Crystal record: Ge2CSi3N8 (Pm)

This crystal was derived from Ge3Si3N8 (Pm; itself made from Si3N4 by substitution) by replacing 33.3% of the Ge by C in an ordered pattern.

We optimised the atoms and lattice with plane-wave r2SCAN in VASP, keeping the symmetry. We then ran the hybrid HSE06@PBE (GPAW) on the result.

Computing times, on virtual CPUs of a shared server
Method | k-points | One run
r2SCAN (VASP) | 4×8×4 | not given
r2SCAN (GPAW) | 4×8×4 | 9.2 min on 8 CPUs
SCAN (GPAW) | 4×8×4 | 11 min on 6 CPUs
HSE06@PBE (GPAW) | 2×4×2 | 3.4 min on 2 CPUs
One run is the wall time to compute the 14-atom cell from scratch, at fixed geometry with those k-points, plus any analysis of its bands, orbitals and charges, which differs between methods.

A machine-learned potential finds that this structure, once disturbed, distorts and gains at least 74 meV per atom. The HSE06@PBE k-mesh misses a band edge, which was reached by a step of 0.11 eV along the r2SCAN bands. The formation energy's elemental references include diamond-cubic C.

The crystal is monoclinic (Pm). Its primitive cell in extended XYZ format, in Å:
14
Lattice="3.7624 0 6.564 0 -2.9087 0 3.7853 0 -6.5773" pbc="T T T"
N 3.667 0 -2.134
N 3.785 -1.454 2.184
N 1.235 0 -1.986
N 2.547 -1.454 -0.42
N 6.116 -1.454 -1.965
N 1.212 0 1.931
N 2.686 -1.454 -4.325
N 5.213 0 0.216
Si 3.476 0 -3.868
Si 5.299 0 -1.491
Si 5.128 -1.454 1.134
C 2.498 0 -1.3
Ge 2.131 -1.454 1.384
Ge 4.078 -1.454 3.983

Method | Band gap (eV) | Formation energy (eV/atom) | Volume per atom (Å³) | Harmonic-mean electron mass (m_e)
r2SCAN | 1.89 | −0.524 | 10.30 | 0.495
HSE06@PBE | 3.07 | n/a | n/a | n/a

In r2SCAN the gap is indirect; the valence edge is mainly N p; the conduction edge is mainly C p, N s and C s. In GPAW, r2SCAN gives a formation energy of −0.441 eV/atom. Local-orbital LDA in the program CP2K disagrees on the formation energy, giving −0.765 eV/atom. The machine-learned potential SevenNet-l3i5 disagrees on the formation energy, giving −0.388 eV/atom.

At 0 K, the machine-learned potential SevenNet-l3i5 finds it unstable, with imaginary vibration at the zone centre (down to 570i cm⁻¹).